Relaxed structures: Ge4SSe3

Hydrostatic pressure was applied to Ge4SSe3. The atoms and the lattice relaxed at each pressure.

Ge4SSe3 (Pmm2), unstable to distortion according to a learned potential, relaxed in rev-vdW-DF2 (VASP):
{"group": "Pmm2", "cell": {"a": 3.98, "b": 4.016, "c": 11.247}, "sites": [["Ge", "1a", 0, 0, 0.6411], ["Ge", "1b", 0, 0.5, 0.354], ["Ge", "1c", 0.5, 0, 0.1357], ["Ge", "1d", 0.5, 0.5, 0.8625], ["S", "1b", 0, 0.5, 0.1424], ["Se", "1a", 0, 0, 0.8671], ["Se", "1c", 0.5, 0, 0.3602], ["Se", "1d", 0.5, 0.5, 0.6369]]}

Ge4SSe3 (Pmm2), at 1.5 GPa, relaxed in rev-vdW-DF2 (VASP):
{"group": "Pmm2", "cell": {"a": 3.948, "b": 3.979, "c": 10.994}, "sites": [["Ge", "1a", 0, 0, 0.6366], ["Ge", "1b", 0, 0.5, 0.3577], ["Ge", "1c", 0.5, 0, 0.1321], ["Ge", "1d", 0.5, 0.5, 0.8669], ["S", "1b", 0, 0.5, 0.1414], ["Se", "1a", 0, 0, 0.8675], ["Se", "1c", 0.5, 0, 0.3614], ["Se", "1d", 0.5, 0.5, 0.6365]]}

Ge4SSe3 (Pmm2), at 3 GPa, relaxed in rev-vdW-DF2 (VASP):
{"group": "Pmm2", "cell": {"a": 3.922, "b": 3.943, "c": 10.813}, "sites": [["Ge", "1a", 0, 0, 0.6327], ["Ge", "1b", 0, 0.5, 0.3606], ["Ge", "1c", 0.5, 0, 0.1292], ["Ge", "1d", 0.5, 0.5, 0.8705], ["S", "1b", 0, 0.5, 0.141], ["Se", "1a", 0, 0, 0.8673], ["Se", "1c", 0.5, 0, 0.362], ["Se", "1d", 0.5, 0.5, 0.6366]]}

Ge4SSe3 (Pmm2), at 4.5 GPa, relaxed in rev-vdW-DF2 (VASP):
{"group": "Pmm2", "cell": {"a": 3.887, "b": 3.899, "c": 10.682}, "sites": [["Ge", "1a", 0, 0, 0.6269], ["Ge", "1b", 0, 0.5, 0.3646], ["Ge", "1c", 0.5, 0, 0.1256], ["Ge", "1d", 0.5, 0.5, 0.8758], ["S", "1b", 0, 0.5, 0.1418], ["Se", "1a", 0, 0, 0.865], ["Se", "1c", 0.5, 0, 0.3617], ["Se", "1d", 0.5, 0.5, 0.6387]]}

Ge4SSe3 (Pmm2), at 6 GPa, relaxed in rev-vdW-DF2 (VASP):
{"group": "Pmm2", "cell": {"a": 3.857, "b": 3.868, "c": 10.574}, "sites": [["Ge", "1a", 0, 0, 0.3774], ["Ge", "1b", 0, 0.5, 0.8772], ["Ge", "1c", 0.5, 0, 0.6325], ["Ge", "1d", 0.5, 0.5, 0.1201], ["S", "1c", 0.5, 0, 0.8576], ["Se", "1a", 0, 0, 0.1369], ["Se", "1b", 0, 0.5, 0.6387], ["Se", "1d", 0.5, 0.5, 0.3595]]}
